Relaxed structures: NiMoO4

The amount of N in NiMoO4 was varied, by putting it in place of one O atom (site 3 of 5) in cells of 48 and 24 atoms. In each cell the atoms and the lattice relaxed.

N substituting for O (site 3 of 5) in NiMoO4 (C2/m), 3.12% N, spin-polarized, relaxed in r2SCAN:
48
Lattice="1.6669 -4.376 6.978 1.6592 4.3665 6.9739 -9.5152 0.0083 0.008" pbc="T T T"
O -8.278 -0.003 0.451
Mo -2.529 0.003 0.977
Ni -8.807 0.018 2.395
O -7.536 -1.377 2.889
O -2.735 0.004 2.881
O -7.546 1.419 2.922
Mo -1.522 -1.925 3.501
Mo -1.519 1.936 3.494
O -5.082 -1.417 4.123
O -0.346 0.005 4.111
O -5.071 1.398 4.073
Ni -3.794 -0.002 4.59
N -7.136 -3.115 5.14
O -2.266 -1.321 5.149
O -2.271 1.337 5.141
O -7.094 3.069 5.137
Mo -0.573 0.004 6.02
O -4.373 -2.988 6.434
O 0.377 1.378 6.449
O -4.415 2.994 6.427
O 0.384 -1.364 6.453
O -4.334 0.001 6.543
Ni -7.834 -2.751 6.951
Ni -3.087 -1.619 6.974
Ni -3.116 1.63 6.972
Ni 1.658 2.751 6.984
O -1.864 0.005 7.405
O -1.808 -2.996 7.523
O -6.56 -1.374 7.51
O -6.583 1.364 7.511
O -1.842 3.007 7.532
Mo -5.611 0.007 7.934
O 0.861 -3.041 8.814
O -3.901 -1.347 8.805
O -3.922 1.288 8.796
O 0.849 3.039 8.82
Ni -2.387 -0.002 9.366
O -1.104 -1.396 9.906
O -5.832 -0.011 9.855
O -1.121 1.401 9.917
Mo -4.624 -1.913 10.457
Mo -4.662 1.918 10.467
O 1.394 -1.375 11.034
O 1.385 1.382 11.036
O -3.442 -0.041 11.073
Ni 2.69 0.005 11.577
Mo -3.686 0.018 12.987
O 2.077 -0.031 13.535

N substituting for O (site 3 of 5) in NiMoO4 (C2/m), 3.12% N, spin-polarized, relaxed in PBEsol:
48
Lattice="1.614 -4.3183 6.9746 1.6115 4.3187 6.9755 -9.4159 0.0028 0.053" pbc="T T T"
O -8.207 -0.009 0.51
Mo -2.491 0 0.997
Ni -8.726 0.013 2.438
O -7.489 -1.367 2.918
O -2.713 -0.007 2.92
O -7.494 1.391 2.949
Mo -1.518 -1.884 3.515
Mo -1.516 1.894 3.507
O -0.364 0.006 4.103
O -5.021 1.382 4.111
O -5.034 -1.396 4.158
Ni -3.781 -0.003 4.613
N -7.099 -3.081 5.189
O -2.268 -1.306 5.183
O -2.271 1.311 5.177
O -7.064 3.042 5.185
Mo -0.615 0.008 6.03
O -4.358 -2.93 6.466
O 0.353 -1.363 6.452
O -4.304 0.005 6.546
O 0.346 1.383 6.456
O -4.396 2.947 6.452
Ni -7.778 -2.717 6.967
Ni -3.087 -1.595 6.997
Ni -3.118 1.613 6.997
Ni 1.606 2.725 6.981
O -1.886 0.006 7.447
O -1.832 -2.938 7.547
O -6.528 -1.37 7.536
O -6.552 1.373 7.541
O -1.863 2.956 7.552
Mo -5.572 0.013 7.963
O 0.806 -3.004 8.806
O -3.895 -1.325 8.813
O -3.915 1.268 8.81
O 0.803 3.011 8.812
Ni -2.406 0.002 9.392
O -1.161 -1.377 9.923
O -5.81 -0.017 9.892
O -1.162 1.378 9.935
Mo -4.628 -1.868 10.479
Mo -4.664 1.877 10.516
O 1.342 -1.343 11.04
O 1.352 1.37 11.049
O -3.466 -0.025 11.087
Ni 2.609 0.016 11.573
Mo -3.731 0.032 13.016
O 1.996 -0.021 13.527

N substituting for O (site 3 of 5) in NiMoO4 (C2/m), 6.25% N, spin-polarized, relaxed in r2SCAN:
24
Lattice="4.7448 -4.3789 -0.0031 4.7276 4.3602 -0.0137 -3.0868 -0.0024 6.9946" pbc="T T T"
Ni 4.733 2.748 -0.011
O 1.228 -0.007 0.441
O 6 -1.381 0.538
O 5.997 1.356 0.529
Mo 6.959 -0.006 0.957
O 3.926 -3.079 1.817
O 3.926 3.014 1.827
Ni 0.709 0.007 2.385
O 1.993 -1.379 2.888
O 6.746 -0.022 2.876
O 1.96 1.412 2.928
Mo 3.208 -2.447 3.496
Mo 3.226 2.443 3.483
O 4.445 -1.401 4.126
O -0.336 -0.038 4.103
O 4.448 1.368 4.067
Ni 5.754 -0.004 4.601
N 2.377 -3.116 5.139
O 2.421 3.053 5.136
Mo -0.593 0.017 6.019
O 0.346 -1.379 6.445
O 0.367 1.383 6.443
O 5.137 -0.037 6.55
Ni 1.653 -2.757 6.949

N substituting for O (site 3 of 5) in NiMoO4 (C2/m), 6.25% N, spin-polarized, relaxed in PBEsol:
24
Lattice="4.6872 -4.3212 -0.0303 4.6792 4.3124 -0.0311 -3.0851 0.0022 7.0183" pbc="T T T"
Ni 4.68 2.722 -0.029
O 5.927 -1.372 0.5
O 1.203 -0.008 0.458
O 5.924 1.371 0.503
Mo 6.893 0.005 0.928
O 3.871 -3.04 1.788
O 3.886 2.984 1.801
Ni 0.689 0.011 2.387
O 1.934 -1.363 2.877
O 6.665 -0.031 2.857
O 1.922 1.385 2.917
Mo 3.152 -2.432 3.497
Mo 3.181 2.436 3.472
O 4.386 -1.366 4.119
O -0.358 -0.022 4.097
O 4.41 1.359 4.068
Ni 5.671 0.005 4.583
N 2.31 -3.08 5.144
O 2.353 3.028 5.145
Mo -0.638 0.033 6.03
O 0.313 -1.369 6.438
O 5.06 -0.022 6.523
O 0.333 1.396 6.458
Ni 1.607 -2.711 6.921
